Relaxed structures: NiCdIn8

In NiCdIn8, every Ni atom was replaced by Fe, Pd, Pt or Au. Each began in the structure of NiCdIn8, and the atoms and the lattice relaxed within its symmetry.

AuCdIn8 (C222), relaxed in PBEsol (VASP):
{"group": "C222", "cell": {"a": 6.89, "b": 11.494, "c": 6.332}, "sites": [["Au", "2b", 0, 0.5, 0], ["Cd", "2d", 0, 0, 0.5], ["In", "8l", 0.1526, 0.3652, 0.3332], ["In", "8l", 0.1738, 0.1294, 0.8493]]}

PtCdIn8 (C222), held on the lattice of NiCdIn8, relaxed in PBEsol (VASP):
{"group": "C222", "cell": {"a": 6.67, "b": 11.089, "c": 6.434}, "sites": [["Cd", "2d", 0, 0, 0.5], ["In", "8l", 0.1383, 0.3623, 0.3213], ["In", "8l", 0.1744, 0.1259, 0.8503], ["Pt", "2b", 0, 0.5, 0]]}
